Relaxed structures: CoNi3Cu2

A uniaxial stress strained CoNi3Cu2 along [11-20]. Positive strain is tensile. The atoms and the rest of the lattice relaxed, so that the only stress is the imposed one.

CoNi3Cu2 (P3m1), spin-polarized, relaxed in PBEsol (VASP):
{"group": "P3m1", "cell": {"a": 2.466, "c": 12.148}, "sites": [["Co", "1b", "1/3", "2/3", 0.6684], ["Cu", "1b", "1/3", "2/3", 0.1639], ["Cu", "1c", "2/3", "1/3", 0.336], ["Ni", "1a", 0, 0, 0.5055], ["Ni", "1a", 0, 0, 0.9956], ["Ni", "1c", "2/3", "1/3", 0.8307]]}

CoNi3Cu2 (P3m1), -1.2% uniaxial strain along [11-20], spin-polarized, relaxed in PBEsol (VASP):
{"group": "Cm", "cell": {"a": 4.293, "b": 2.437, "c": 12.174, "beta": 90.48}, "sites": [["Co", "2a", 0.167, 0.5, 0.3316], ["Cu", "2a", 0.1663, 0.5, 0.8361], ["Cu", "2a", 0.3337, 0, 0.664], ["Ni", "2a", 0.0006, 0, 0.4945], ["Ni", "2a", 0.3331, 0, 0.1693], ["Ni", "2a", 0.4993, 0.5, 0.0044]]}

CoNi3Cu2 (P3m1), +1.2% uniaxial strain along [11-20], spin-polarized, relaxed in PBEsol (VASP):
{"group": "Cm", "cell": {"a": 4.25, "b": 2.496, "c": 12.122, "beta": 90.48}, "sites": [["Co", "2a", 0.3337, 0, 0.3317], ["Cu", "2a", 0.167, 0.5, 0.6641], ["Cu", "2a", 0.333, 0, 0.8361], ["Ni", "2a", 0.0006, 0, 0.4945], ["Ni", "2a", 0.1664, 0.5, 0.1693], ["Ni", "2a", 0.4993, 0.5, 0.0044]]}

CoNi3Cu2 (P3m1), +2.4% uniaxial strain along [11-20], spin-polarized, relaxed in PBEsol (VASP):
{"group": "Cm", "cell": {"a": 4.229, "b": 2.525, "c": 12.096, "beta": 90.99}, "sites": [["Co", "2a", 0.3341, 0, 0.3317], ["Cu", "2a", 0.1672, 0.5, 0.6641], ["Cu", "2a", 0.3326, 0, 0.8361], ["Ni", "2a", 0.0013, 0, 0.4946], ["Ni", "2a", 0.1661, 0.5, 0.1693], ["Ni", "2a", 0.4986, 0.5, 0.0043]]}

CoNi3Cu2 (P3m1), +2.4% uniaxial strain along [11-20], other dimensions held, spin-polarized, relaxed in PBEsol (VASP):
{"group": "Cm", "cell": {"a": 4.271, "b": 2.525, "c": 12.148, "beta": 90.0}, "sites": [["Co", "2a", 0.3332, 0, 0.6684], ["Cu", "2a", 0.1658, 0.5, 0.3361], ["Cu", "2a", 0.334, 0, 0.1638], ["Ni", "2a", 0.0008, 0, 0.9955], ["Ni", "2a", 0.1674, 0.5, 0.8306], ["Ni", "2a", 0.4987, 0.5, 0.5057]]}
